Relaxed structures: TiNBr

The amount of S in TiNBr was varied, by putting it in place of one Br atom in cells of 24 and 12 atoms. In each cell the atoms and the lattice relaxed.

S substituting for Br in TiNBr (Pmmn), 12.5% S, spin-polarized, relaxed in PBE+D3(BJ) (VASP):
{"group": "Fmm2", "cell": {"a": 7.852, "b": 13.279, "c": 16.465}, "sites": [["Br", "4a", 0, 0, 0.7074], ["Br", "8c", 0, 0.2484, 0.2078], ["Br", "16e", 0.2484, 0.1252, 0.0411], ["N", "4a", 0, 0, 0.4002], ["N", "4a", 0, 0, 0.8974], ["N", "8c", 0, 0.2492, 0.8969], ["N", "16e", 0.2498, 0.1242, 0.8523], ["S", "4a", 0, 0, 0.2169], ["Ti", "8b", 0.25, 0.25, 0.4196], ["Ti", "8c", 0, 0.1193, 0.3278], ["Ti", "8c", 0, 0.1266, 0.829], ["Ti", "8d", 0.2473, 0, 0.9211]]}

S substituting for Br in TiNBr (Pmmn), 25% S, spin-polarized, relaxed in PBE+D3(BJ) (VASP):
12
Lattice="-3.2702 3.9451 0 -3.2702 -3.9451 0 3.2702 0 8.2133" pbc="T T T"
N -1.635 -1.973 0.386
N -1.635 1.973 0.404
Ti -4.905 0.045 0.746
Ti -1.635 -0.045 0.746
Br -3.27 0 2.744
Br 0 0 2.744
Br -1.635 1.973 5.416
S -1.635 -1.973 5.569
Ti -0.07 -1.973 7.444
Ti 0.07 1.973 7.444
N -3.27 0 7.818
N 0 0 7.818
